Relaxed structures from a DFT study of Zn on Ta's site in Ta3N5 (Cmcm)

They can include metastable forms and reference structures, such as a clean host or a free molecule. Learned potentials proposed many of the starting structures, and made any amorphous part.

A periodic cell (N50Ta29Zn, charge -3), relaxed in r2SCAN:
80
Lattice="0 -10.2616 0 0 0 10.2984 -9.6807 -5.1308 0" pbc="T T T"
Ta -3.866 -11.63 0.616
N 0 -7.008 0.608
Ta -9.678 -6.487 0.603
Ta -5.807 -6.498 0.623
N -5.791 -12.242 0.741
Ta -7.782 -11.659 0.664
N -3.893 -7.116 0.731
Ta -1.892 -6.533 0.666
N -7.743 -7.103 0.751
N -1.937 -1.966 0.755
N -9.679 -14.929 1.154
N -7.746 -9.774 1.229
N -3.864 -9.779 1.228
N -5.821 -4.645 1.226
N -1.941 -4.645 1.229
Ta -5.836 -13.344 2.572
N -7.702 -12.602 2.572
Zn -0.006 -8.412 2.58
Ta -7.763 -8.237 2.572
Ta -3.864 -8.217 2.571
N -5.816 -7.535 2.571
N -1.996 -7.47 2.572
Ta -1.944 -3.109 2.57
N -3.869 -2.417 2.571
N -0.002 -2.428 2.572
N -7.742 -9.773 3.918
N -3.866 -9.778 3.918
N -5.817 -4.646 3.919
N -1.94 -4.642 3.919
N -9.68 -14.931 3.997
N -5.791 -12.242 4.399
N -7.743 -7.103 4.389
N -3.894 -7.115 4.409
N -1.938 -1.966 4.386
Ta -7.785 -11.659 4.486
Ta -3.869 -11.628 4.531
N -0.003 -7.005 4.528
Ta -5.809 -6.496 4.526
Ta -1.896 -6.529 4.481
Ta 0.001 -1.36 4.547
Ta 0.001 -8.899 5.737
Ta -7.741 -8.917 5.757
Ta -3.872 -8.885 5.758
Ta -5.807 -3.755 5.757
Ta -1.937 -3.789 5.76
N -7.73 -13.425 5.908
N -9.677 -8.318 5.912
N -5.81 -8.296 5.916
N -1.941 -8.295 5.912
N -3.862 -3.164 5.911
N -7.699 -10.743 6.377
N -3.869 -10.744 6.374
N -5.805 -5.612 6.373
N -1.983 -5.612 6.38
N 0 -0.487 6.406
N -5.792 -12.97 7.721
N -9.672 -12.892 7.72
Ta -7.732 -12.269 7.723
Ta -3.85 -12.284 7.724
N -7.734 -7.827 7.722
N -3.874 -7.843 7.723
Ta -9.664 -7.163 7.723
Ta -5.798 -7.154 7.724
Ta -1.914 -7.138 7.722
N -1.933 -2.697 7.721
N -9.676 -5.621 9.039
N -7.691 -10.744 9.063
N -3.867 -10.745 9.068
N -5.803 -5.614 9.068
N -1.977 -5.614 9.065
N -7.732 -13.427 9.534
N -9.679 -8.321 9.531
N -5.811 -8.298 9.531
N -1.941 -8.297 9.533
N -3.863 -3.167 9.533
Ta -7.745 -8.917 9.684
Ta -3.875 -8.884 9.683
Ta -0.001 -8.899 9.71
Ta -5.81 -3.756 9.684
Ta -1.939 -3.79 9.684

A periodic cell (N50Ta29Zn, charge -1), relaxed in r2SCAN:
80
Lattice="0 -10.2616 0 0 0 10.2984 -9.6807 -5.1308 0" pbc="T T T"
Ta -3.85 -11.635 0.633
Ta -9.674 -6.462 0.61
Ta -5.819 -6.502 0.629
N -5.795 -12.235 0.726
Ta -7.743 -11.678 0.67
N -0.003 -7.22 0.66
N -3.886 -7.114 0.717
Ta -1.929 -6.548 0.669
N -7.735 -7.133 0.759
N -1.938 -1.996 0.759
N -7.765 -9.807 1.221
N -3.871 -9.775 1.227
N -1.911 -4.673 1.218
N -5.813 -4.642 1.224
N -0.004 -10.223 1.894
N -7.672 -12.58 2.579
Ta -7.771 -8.261 2.57
Ta -3.874 -8.217 2.576
Zn -0.008 -8.11 2.608
N -5.796 -7.525 2.573
N -2.025 -7.432 2.579
Ta -5.819 -3.085 2.575
Ta -1.917 -3.127 2.57
N 0.001 -2.619 2.584
N -3.882 -2.402 2.57
N -0.011 -10.13 3.261
N -7.743 -9.8 3.924
N -3.867 -9.773 3.922
N -1.932 -4.667 3.927
N -5.809 -4.64 3.924
N -5.791 -12.235 4.421
N -7.736 -7.125 4.374
N -3.892 -7.115 4.431
N -1.941 -1.992 4.374
Ta -7.739 -11.665 4.484
Ta -3.852 -11.631 4.518
N -0.003 -7.179 4.524
Ta -9.677 -6.472 4.508
Ta -5.822 -6.498 4.518
Ta -1.937 -6.533 4.483
Ta -7.762 -8.896 5.748
Ta -1.927 -3.763 5.748
Ta -3.904 -8.887 5.751
Ta -5.779 -3.757 5.754
N -7.708 -13.435 5.945
Ta -0.001 -8.7 5.927
N -9.678 -8.256 5.909
N -5.831 -8.295 5.928
N -3.848 -3.162 5.922
N -1.967 -8.302 5.95
N -0.001 -0.392 6.25
N -7.718 -10.736 6.37
N -3.86 -10.737 6.369
N -5.812 -5.605 6.37
N -1.978 -5.603 6.372
N -9.679 -12.905 7.723
N -5.757 -12.912 7.724
Ta -7.604 -12.203 7.727
Ta -3.811 -12.246 7.725
N -7.777 -7.779 7.718
N -3.916 -7.791 7.725
Ta -9.667 -7.063 7.715
Ta -5.843 -7.122 7.722
Ta -2.059 -7.075 7.725
N -1.898 -2.648 7.716
N -7.708 -10.742 9.078
N -3.852 -10.737 9.076
N -5.808 -5.607 9.074
N -1.976 -5.61 9.076
N -9.675 -5.524 9.138
N -7.712 -13.439 9.502
Ta -0.004 -8.718 9.523
N -5.833 -8.3 9.516
N -1.966 -8.306 9.5
N -3.848 -3.166 9.525
N 0.001 -3.137 9.509
Ta -7.767 -8.898 9.701
Ta -3.908 -8.888 9.694
Ta -5.78 -3.76 9.691
Ta -1.923 -3.768 9.7

A periodic cell (N50Ta29Zn, charge +1), relaxed in r2SCAN:
80
Lattice="0 -10.2616 0 0 0 10.2984 -9.6807 -5.1308 0" pbc="T T T"
Ta -9.672 -6.598 0.456
Ta -3.86 -11.621 0.64
Ta -5.808 -6.491 0.636
N -5.793 -12.23 0.721
Ta -7.735 -11.691 0.671
N -0.002 -7.277 0.693
N -3.886 -7.11 0.712
Ta -1.937 -6.561 0.673
N -7.762 -7.071 0.788
N -1.914 -1.948 0.782
N -7.772 -9.801 1.207
N -3.876 -9.768 1.232
N -1.911 -4.67 1.209
N -5.801 -4.636 1.229
N -0.022 -0.067 1.88
N -7.645 -12.54 2.595
Ta -7.756 -8.284 2.566
Ta -3.887 -8.217 2.583
N -5.795 -7.525 2.564
N -2.047 -7.392 2.596
Ta -1.937 -3.153 2.563
Ta -5.805 -3.085 2.583
N 0 -2.669 2.633
N -3.882 -2.404 2.562
Zn -0.007 -7.917 2.668
N -0.011 -9.919 3.033
N -7.72 -9.8 3.938
N -3.867 -9.766 3.926
N -1.95 -4.668 3.942
N -5.81 -4.633 3.93
N -7.726 -7.086 4.34
N -1.951 -1.96 4.346
N -5.785 -12.239 4.44
N -3.895 -7.119 4.448
Ta -7.721 -11.666 4.503
Ta -3.865 -11.618 4.519
Ta -9.675 -6.712 4.541
Ta -5.804 -6.487 4.523
Ta -1.952 -6.534 4.499
N -0.002 -7.198 4.582
Ta -7.714 -8.925 5.767
Ta -3.904 -8.889 5.761
N -9.676 -8.238 5.84
Ta -5.781 -3.76 5.763
Ta -1.975 -3.789 5.769
N -5.832 -8.291 5.926
N -3.849 -3.164 5.923
N -7.703 -13.429 5.967
Ta -0.004 -8.68 6.009
N -1.974 -8.299 5.969
N -9.678 -5.517 6.133
N -7.695 -10.731 6.399
N -3.864 -10.741 6.368
N -5.809 -5.609 6.372
N -2.003 -5.6 6.4
N -5.739 -12.912 7.735
Ta -7.585 -12.228 7.739
Ta -3.797 -12.236 7.73
N -7.797 -7.78 7.697
N -3.934 -7.796 7.737
Ta -5.86 -7.112 7.729
Ta -2.077 -7.092 7.737
Ta -9.668 -7.023 7.673
N -1.877 -2.646 7.694
N -0.001 -7.748 7.763
N -7.719 -10.75 9.079
N -3.859 -10.737 9.082
N -5.807 -5.605 9.079
N -1.964 -5.618 9.082
N -9.674 -5.533 9.066
N -7.708 -13.439 9.515
Ta -0.005 -8.726 9.53
N -9.68 -8.275 9.496
N -5.853 -8.292 9.533
N -1.968 -8.311 9.515
N -3.83 -3.165 9.534
Ta -7.754 -8.934 9.683
Ta -3.918 -8.887 9.695
Ta -5.768 -3.761 9.695
Ta -1.937 -3.798 9.687

A periodic cell (N50Ta29Zn, charge +1, atomic moments summing to 1.4 μB), relaxed in r2SCAN:
80
Lattice="0 -10.2616 0 0 0 10.2984 -9.6807 -5.1308 0" pbc="T T T"
Ta -3.858 -11.634 0.634
Ta -9.675 -6.62 0.576
Ta -5.812 -6.502 0.629
N -5.793 -12.239 0.72
Ta -7.73 -11.69 0.66
N -0.004 -7.274 0.651
N -3.888 -7.118 0.711
Ta -1.944 -6.558 0.663
N -7.736 -7.133 0.773
N -1.938 -2 0.77
N -7.773 -9.816 1.216
N -3.868 -9.778 1.225
N -1.909 -4.681 1.214
N -5.816 -4.646 1.223
N -0.004 -10.244 1.96
N -7.66 -12.56 2.582
Ta -7.742 -8.287 2.564
Ta -3.878 -8.228 2.577
Zn -0.008 -7.952 2.624
N -5.797 -7.54 2.568
N -2.034 -7.41 2.581
Ta -1.95 -3.155 2.563
Ta -5.818 -3.096 2.576
N -0.001 -2.596 2.588
N -3.882 -2.417 2.567
N -0.008 -9.959 3.187
N -7.746 -9.799 3.933
N -3.868 -9.772 3.921
N -1.923 -4.666 3.935
N -5.808 -4.64 3.926
N -7.736 -7.104 4.348
N -5.788 -12.236 4.425
N -3.893 -7.117 4.434
N -1.941 -1.973 4.352
Ta -7.725 -11.667 4.495
Ta -3.861 -11.625 4.516
N -0.004 -7.196 4.55
Ta -5.81 -6.494 4.519
Ta -1.949 -6.534 4.49
Ta -9.676 -6.657 4.555
Ta -7.73 -8.912 5.76
Ta -3.905 -8.89 5.754
Ta -5.779 -3.76 5.757
Ta -1.958 -3.777 5.761
N -5.838 -8.295 5.924
N -9.677 -8.209 5.863
N -3.842 -3.166 5.918
N -7.701 -13.429 5.955
Ta -0.003 -8.674 5.972
N -1.974 -8.3 5.958
N -9.677 -5.512 6.191
N -7.707 -10.729 6.381
N -3.859 -10.741 6.364
N -5.813 -5.609 6.366
N -1.993 -5.597 6.381
N -5.736 -12.905 7.722
Ta -7.578 -12.212 7.729
Ta -3.796 -12.239 7.726
N -7.808 -7.772 7.711
N -3.936 -7.788 7.722
N 0 -7.727 7.726
Ta -5.86 -7.115 7.723
Ta -2.085 -7.079 7.726
Ta -9.667 -6.996 7.717
N -1.865 -2.64 7.71
N -7.716 -10.746 9.077
N -3.852 -10.745 9.079
N -5.81 -5.614 9.076
N -1.966 -5.613 9.076
N -9.676 -5.523 9.211
N -7.703 -13.444 9.489
Ta -0.005 -8.688 9.478
N -5.843 -8.305 9.514
N -1.974 -8.313 9.487
N -9.679 -8.24 9.541
N -3.84 -3.176 9.52
Ta -7.748 -8.918 9.692
Ta -3.913 -8.895 9.69
Ta -5.775 -3.769 9.688
Ta -1.943 -3.785 9.691

A periodic cell (N50Ta29Zn, charge +3), relaxed in r2SCAN:
80
Lattice="0 -10.2616 0 0 0 10.2984 -9.6807 -5.1308 0" pbc="T T T"
Ta -2.003 -6.4 0.544
Ta -3.871 -11.624 0.61
Ta -9.675 -6.544 0.616
Ta -5.831 -6.496 0.58
N -5.799 -12.218 0.733
Ta -7.682 -11.678 0.675
N -1.955 -1.979 0.724
N -7.737 -7.11 0.769
N -3.83 -7.063 0.957
N -9.67 -14.946 1.096
N -7.776 -9.803 1.219
N -3.901 -9.779 1.204
N -5.834 -4.654 1.212
N -2.084 -4.589 1.218
N -0.098 -6.817 1.306
N -0.716 -6.842 2.481
Zn -8.796 -14.224 2.593
N -7.601 -12.717 2.572
Ta -7.853 -8.318 2.57
Ta -4.153 -8.304 2.567
N -5.916 -7.716 2.572
Ta -5.751 -3.149 2.573
Ta -1.992 -3.087 2.58
N -0.048 -2.413 2.578
N -3.87 -2.33 2.579
N -0.199 -6.782 3.686
N -7.78 -9.804 3.924
N -5.84 -4.648 3.939
N -2.045 -4.592 3.942
N -3.862 -9.765 3.953
N 0 -9.812 4.079
N -3.847 -7.049 4.201
N -5.816 -12.196 4.413
Ta -7.705 -11.685 4.431
N -7.741 -7.116 4.378
N -1.96 -1.978 4.429
Ta -3.876 -11.615 4.539
Ta -9.678 -6.545 4.542
Ta -5.841 -6.492 4.575
Ta -2.049 -6.394 4.638
N -7.86 -13.379 5.793
Ta -7.733 -8.929 5.765
Ta -3.841 -8.916 5.783
N -1.887 -8.214 5.836
Ta -5.882 -3.741 5.78
Ta -1.984 -3.672 5.776
Ta -0.042 -9.061 5.865
N -9.68 -8.332 5.907
N -5.769 -8.288 5.887
N -3.942 -3.131 5.923
N -7.816 -10.775 6.339
N -3.857 -10.725 6.401
N -5.845 -5.614 6.377
N -2.003 -5.576 6.394
N -0.054 -0.584 6.446
N -5.909 -12.984 7.72
Ta -3.922 -12.292 7.724
Ta -7.818 -12.234 7.718
N -7.706 -7.879 7.724
N -0.022 -7.851 7.732
N -3.83 -7.838 7.725
Ta -9.661 -7.263 7.733
Ta -5.785 -7.175 7.726
Ta -1.914 -7.136 7.737
N -1.981 -2.715 7.724
N -0.041 -0.568 9.013
N -7.764 -10.763 9.092
N -3.844 -10.728 9.05
N -5.834 -5.62 9.069
N -1.937 -5.584 9.073
N -0.001 -3.2 9.549
N -3.939 -3.146 9.517
N -7.847 -13.383 9.645
Ta -0.038 -9.048 9.616
N -5.768 -8.282 9.564
N -1.903 -8.228 9.612
Ta -7.728 -8.915 9.682
Ta -3.842 -8.918 9.669
Ta -5.878 -3.75 9.668
Ta -1.988 -3.685 9.684

A periodic cell (N50Ta29Zn, charge -2, atomic moments summing to 0.7 μB), relaxed in r2SCAN:
80
Lattice="0 -10.2616 0 0 0 10.2984 -9.6807 -5.1308 0" pbc="T T T"
Ta -3.864 -11.632 0.616
N -0.002 -7.027 0.615
Ta -9.677 -6.472 0.599
Ta -5.81 -6.499 0.618
N -5.792 -12.244 0.738
Ta -7.775 -11.658 0.658
N -7.743 -7.106 0.745
N -3.892 -7.124 0.728
Ta -1.903 -6.534 0.655
N -1.934 -1.97 0.752
N -9.665 -14.925 1.159
N -7.742 -9.778 1.224
N -3.861 -9.781 1.222
N -5.821 -4.648 1.221
N -1.943 -4.649 1.221
Zn -9.676 -13.54 2.571
Ta -5.835 -13.351 2.566
N -7.7 -12.604 2.565
Ta -7.759 -8.239 2.565
Ta -3.864 -8.221 2.566
N -5.815 -7.536 2.569
N -1.995 -7.467 2.563
Ta -1.936 -3.11 2.565
N -3.867 -2.416 2.567
N 0 -2.438 2.571
N -7.736 -9.775 3.913
N -3.861 -9.779 3.913
N -5.812 -4.647 3.915
N -1.927 -4.647 3.912
N 0 -9.798 3.99
N -5.792 -12.244 4.394
N -7.743 -7.103 4.386
N -3.89 -7.119 4.403
N -1.938 -1.973 4.384
Ta -7.77 -11.657 4.476
Ta -3.868 -11.63 4.516
N -0.002 -7.031 4.502
Ta -5.812 -6.498 4.519
Ta -1.911 -6.53 4.466
Ta 0.001 -1.358 4.543
Ta -9.679 -14.034 5.743
Ta -7.739 -8.92 5.758
Ta -3.872 -8.893 5.761
Ta -5.807 -3.76 5.756
Ta -1.935 -3.784 5.76
N -7.73 -13.428 5.904
N -9.671 -8.316 5.906
N -5.806 -8.296 5.91
N -1.939 -8.299 5.909
N -3.86 -3.171 5.905
N -3.873 -10.752 6.367
N -7.707 -10.749 6.371
N -9.678 -5.628 6.399
N -5.811 -5.615 6.369
N -1.958 -5.618 6.369
N -5.791 -12.97 7.715
N -9.67 -12.916 7.719
Ta -7.732 -12.275 7.716
Ta -3.855 -12.29 7.721
N -7.733 -7.831 7.719
N -3.871 -7.843 7.717
Ta -9.663 -7.168 7.723
Ta -5.8 -7.155 7.72
Ta -1.915 -7.148 7.716
N -1.93 -2.71 7.714
N -0.004 -0.491 9.042
N -3.866 -10.751 9.063
N -7.71 -10.748 9.06
N -5.8 -5.616 9.065
N -1.964 -5.613 9.055
N -7.729 -13.427 9.53
N -9.676 -8.316 9.531
N -5.809 -8.3 9.525
N -1.941 -8.293 9.527
N -3.861 -3.168 9.53
Ta -9.679 -14.022 9.697
Ta -7.744 -8.916 9.678
Ta -3.876 -8.889 9.676
Ta -5.808 -3.759 9.68
Ta -1.936 -3.784 9.676

A periodic cell (N50Ta29Zn, atomic moments summing to 0.7 μB), relaxed in r2SCAN:
80
Lattice="0 -10.2616 0 0 0 10.2984 -9.6807 -5.1308 0" pbc="T T T"
Ta -3.853 -11.627 0.632
N -0.001 -7.17 0.562
Ta -9.668 -6.618 0.642
Ta -5.807 -6.495 0.626
N -5.778 -12.235 0.709
Ta -7.719 -11.669 0.659
N -3.896 -7.116 0.7
Ta -1.945 -6.533 0.654
N -7.732 -7.104 0.796
N -1.937 -1.977 0.79
N -7.741 -9.803 1.213
N -3.87 -9.77 1.222
N -1.935 -4.669 1.212
N -5.809 -4.637 1.22
N -0.017 -9.98 1.994
Zn -0.007 -8.008 2.449
N -7.652 -12.556 2.546
N -9.678 -7.788 2.532
N -2.042 -7.405 2.55
Ta -7.757 -8.285 2.591
Ta -3.877 -8.219 2.566
N -5.796 -7.531 2.579
Ta -1.927 -3.151 2.588
Ta -5.813 -3.086 2.565
N -3.878 -2.407 2.579
N -0.006 -0.081 3.241
N -7.766 -9.814 3.931
N -3.865 -9.777 3.918
N -1.903 -4.681 3.932
N -5.808 -4.645 3.921
N -5.799 -12.238 4.418
N -0.002 -7.282 4.434
N -7.745 -7.124 4.385
N -3.883 -7.117 4.429
N -1.929 -1.992 4.385
Ta -7.748 -11.695 4.484
Ta -3.857 -11.634 4.516
Ta -1.931 -6.563 4.475
Ta -5.816 -6.501 4.517
Ta -9.674 -6.516 4.611
Ta -3.909 -8.896 5.749
Ta -1.923 -3.782 5.749
Ta -7.762 -8.918 5.753
Ta -5.772 -3.764 5.752
N -7.71 -13.446 5.941
Ta -0.002 -8.741 5.9
N -5.839 -8.306 5.93
N -1.963 -8.315 5.944
N -3.838 -3.171 5.922
N -9.678 -8.271 5.954
N -7.743 -10.756 6.354
N -3.86 -10.743 6.366
N -5.813 -5.611 6.367
N -1.959 -5.622 6.355
N -9.678 -5.533 6.376
N -9.678 -12.887 7.691
N -5.746 -12.916 7.716
Ta -7.593 -12.216 7.716
Ta -3.804 -12.248 7.723
N -7.786 -7.785 7.742
N -3.925 -7.795 7.718
Ta -5.848 -7.123 7.72
Ta -2.069 -7.081 7.71
N -1.885 -2.653 7.745
Ta -9.666 -7.051 7.754
N -7.677 -10.728 9.053
N -3.848 -10.742 9.075
N -5.809 -5.61 9.073
N -2 -5.597 9.054
N -9.673 -5.512 9.294
N -7.703 -13.431 9.487
Ta -0.006 -8.68 9.455
N -5.832 -8.293 9.524
N -1.971 -8.304 9.483
N -3.846 -3.164 9.528
N -9.676 -8.233 9.594
Ta -7.736 -8.91 9.688
Ta -3.905 -8.891 9.684
Ta -5.78 -3.762 9.683
Ta -1.951 -3.773 9.687

A periodic cell (N50Ta29Zn, charge +2, atomic moments summing to 0.7 μB), relaxed in r2SCAN:
80
Lattice="0 -10.2616 0 0 0 10.2984 -9.6807 -5.1308 0" pbc="T T T"
Ta -9.674 -6.789 0.501
Ta -3.869 -11.629 0.638
N -0.002 -7.253 0.635
Ta -5.8 -6.5 0.633
N -5.793 -12.241 0.723
Ta -7.724 -11.687 0.663
N -3.885 -7.124 0.716
Ta -1.948 -6.555 0.667
N -7.733 -7.097 0.791
N -1.942 -1.972 0.786
N -7.759 -9.804 1.21
N -3.868 -9.778 1.232
N -1.921 -4.672 1.209
N -5.811 -4.646 1.228
N -0.01 -10.148 1.871
N -7.659 -12.549 2.586
Ta -7.727 -8.283 2.574
Ta -3.877 -8.228 2.582
Zn -0.005 -7.805 2.63
N -5.792 -7.547 2.572
N -2.03 -7.401 2.587
Ta -1.966 -3.154 2.571
Ta -5.816 -3.097 2.58
N -0.001 -2.562 2.578
N -3.886 -2.426 2.571
N -0.005 -9.884 3.032
N -7.742 -9.795 3.941
N -3.865 -9.77 3.925
N -1.926 -4.663 3.944
N -5.811 -4.638 3.929
N -7.729 -7.082 4.338
N -1.948 -1.954 4.343
N -5.788 -12.239 4.431
N -3.891 -7.119 4.439
Ta -7.717 -11.667 4.509
Ta -3.867 -11.621 4.519
Ta -5.804 -6.49 4.523
Ta -1.956 -6.534 4.503
N -0.003 -7.201 4.577
Ta -9.677 -6.741 4.573
Ta -7.713 -8.925 5.773
Ta -3.906 -8.892 5.759
N -9.677 -8.228 5.85
Ta -5.779 -3.763 5.761
Ta -1.976 -3.79 5.774
N -5.838 -8.294 5.925
N -3.844 -3.166 5.92
N -7.701 -13.433 5.961
Ta -0.004 -8.67 6.001
N -1.975 -8.304 5.963
N -9.678 -5.519 6.165
N -7.697 -10.733 6.392
N -3.863 -10.743 6.366
N -5.809 -5.611 6.37
N -2.003 -5.601 6.393
N -5.732 -12.914 7.728
Ta -7.573 -12.235 7.733
Ta -3.794 -12.232 7.726
N -7.82 -7.763 7.713
N -3.941 -7.797 7.729
N -0.001 -7.74 7.749
Ta -5.864 -7.108 7.724
Ta -2.091 -7.099 7.73
Ta -9.668 -6.954 7.696
N -1.856 -2.634 7.712
N -7.692 -10.755 9.072
N -3.861 -10.747 9.084
N -5.805 -5.616 9.081
N -1.993 -5.624 9.074
N -9.676 -5.553 9.223
N -7.706 -13.447 9.5
Ta -0.006 -8.703 9.496
N -9.678 -8.291 9.534
N -5.84 -8.301 9.523
N -1.972 -8.319 9.499
N -3.843 -3.175 9.526
Ta -7.714 -8.947 9.676
Ta -3.908 -8.899 9.695
Ta -5.779 -3.773 9.695
Ta -1.978 -3.812 9.676

A periodic cell (N50Ta29Zn, charge -3), relaxed in r2SCAN:
80
Lattice="0 -10.2616 0 0 0 10.2984 -9.6807 -5.1308 0" pbc="T T T"
Ta -7.745 -11.636 0.617
Ta -3.866 -11.636 0.618
Ta -9.678 -6.487 0.607
Ta -5.807 -6.506 0.62
Ta -1.926 -6.506 0.618
N -0.001 -7.079 0.733
N -5.802 -12.234 0.757
N -7.747 -7.093 0.761
N -3.88 -7.103 0.756
N -1.937 -1.964 0.761
N -7.748 -9.786 1.234
N -3.895 -9.783 1.228
N 0.001 -9.773 1.188
N -5.795 -4.651 1.227
N -1.942 -4.655 1.233
N -7.729 -12.703 2.559
Ta -7.771 -8.251 2.584
Ta -0.015 -8.253 2.611
Ta -3.894 -8.244 2.574
N -5.818 -7.553 2.567
N -1.961 -7.581 2.563
Ta -5.816 -3.111 2.582
Ta -1.94 -3.12 2.586
N -0.006 -2.479 2.556
N -3.872 -2.416 2.569
N -0.001 -9.787 3.806
N -7.691 -9.775 3.928
N -3.866 -9.779 3.922
N -5.811 -4.647 3.923
N -1.99 -4.646 3.926
N -0.002 -6.92 4.242
N -5.8 -12.237 4.38
N -7.751 -7.083 4.378
N -3.885 -7.101 4.377
N -1.932 -1.959 4.384
Ta -7.772 -11.662 4.549
Ta -3.862 -11.629 4.541
Ta -5.817 -6.495 4.544
Ta -9.679 -6.405 4.535
Ta -1.91 -6.532 4.551
Ta -7.737 -8.903 5.749
Ta -1.934 -3.773 5.746
Zn -0.003 -9.002 5.836
Ta -3.818 -8.868 5.765
Ta -5.858 -3.736 5.772
N -7.76 -13.375 5.907
N -9.675 -8.405 5.921
N -5.787 -8.281 5.907
N -1.916 -8.242 5.909
N -3.88 -3.151 5.909
N -7.705 -10.735 6.386
N -3.835 -10.737 6.378
N -9.672 -5.743 6.383
N -5.839 -5.606 6.378
N -1.962 -5.605 6.386
N -5.792 -12.976 7.728
Ta -7.755 -12.29 7.699
Ta -3.856 -12.288 7.711
N -7.727 -7.853 7.735
N -3.878 -7.851 7.736
Ta -9.67 -7.161 7.676
Ta -5.8 -7.158 7.715
Ta -1.898 -7.16 7.703
N -1.938 -2.714 7.733
N -9.674 -12.809 7.88
N -7.708 -10.744 9.078
N -3.876 -10.746 9.068
N -9.674 -5.625 9.065
N -5.794 -5.616 9.068
N -1.965 -5.614 9.08
N -7.722 -13.436 9.549
N -5.812 -8.285 9.547
N -1.951 -8.311 9.548
N -3.866 -3.154 9.546
Ta -0.002 -8.888 9.649
N -9.679 -8.323 9.569
Ta -7.757 -8.898 9.677
Ta -3.881 -8.893 9.673
Ta -5.806 -3.764 9.678
Ta -1.932 -3.769 9.678

A periodic cell (N50Ta29Zn, charge -1), relaxed in r2SCAN:
80
Lattice="0 -10.2616 0 0 0 10.2984 -9.6807 -5.1308 0" pbc="T T T"
Ta -7.706 -11.636 0.607
Ta -3.849 -11.622 0.634
Ta -9.673 -6.549 0.604
Ta -5.821 -6.493 0.629
Ta -1.962 -6.503 0.609
N 0 -7.189 0.716
N -5.792 -12.217 0.759
N -7.738 -7.113 0.781
N -3.885 -7.089 0.758
N -1.94 -1.989 0.776
N -7.755 -9.794 1.222
N -3.877 -9.767 1.236
N -1.928 -4.663 1.222
N -5.807 -4.636 1.234
N -0.003 -9.996 1.718
N -7.727 -12.629 2.572
Ta -7.766 -8.273 2.589
Ta -3.895 -8.224 2.585
Ta -0.011 -8.126 2.603
N -5.804 -7.558 2.576
N -1.955 -7.498 2.572
Ta -5.805 -3.091 2.59
Ta -1.931 -3.14 2.586
N -0.002 -2.579 2.561
N -3.877 -2.419 2.578
N -9.676 -15.164 3.188
N -7.742 -9.792 3.946
N -3.865 -9.764 3.925
N -1.934 -4.66 3.943
N -5.806 -4.632 3.926
N -5.799 -12.219 4.394
N -7.744 -7.085 4.361
N -3.881 -7.086 4.391
N -0.001 -7.139 4.388
N -1.933 -1.959 4.368
Ta -3.852 -11.616 4.534
Ta -5.822 -6.483 4.537
Ta -9.675 -6.441 4.524
Ta -7.752 -11.674 4.565
Ta -1.927 -6.539 4.566
Ta -1.931 -3.75 5.746
Ta -7.742 -8.886 5.752
Ta -3.85 -8.866 5.768
Ta -5.822 -3.731 5.773
N -7.7 -13.37 5.943
N -9.675 -8.26 5.888
N -5.816 -8.27 5.919
N -1.977 -8.237 5.947
N -3.855 -3.141 5.918
Zn -9.679 -13.944 6.01
N -9.674 -5.609 6.261
N -7.725 -10.716 6.399
N -3.843 -10.727 6.376
N -5.832 -5.595 6.376
N -1.95 -5.584 6.396
N -5.764 -12.928 7.745
Ta -7.671 -12.27 7.69
Ta -3.83 -12.252 7.718
N -7.77 -7.79 7.729
Ta -5.832 -7.125 7.717
Ta -1.993 -7.139 7.692
Ta -9.67 -7.039 7.655
N -1.9 -2.653 7.73
N -3.91 -7.805 7.754
N -9.678 -12.87 7.852
N -7.718 -10.734 9.076
N -3.868 -10.732 9.083
N -5.799 -5.602 9.081
N -1.96 -5.604 9.076
N -9.678 -5.535 9.188
N -7.702 -13.426 9.547
Ta -0.004 -8.724 9.527
N -5.834 -8.278 9.541
N -1.974 -8.297 9.544
N -9.678 -8.248 9.549
N -3.847 -3.149 9.541
Ta -7.76 -8.889 9.68
Ta -3.905 -8.883 9.685
Ta -5.782 -3.755 9.688
Ta -1.93 -3.757 9.676
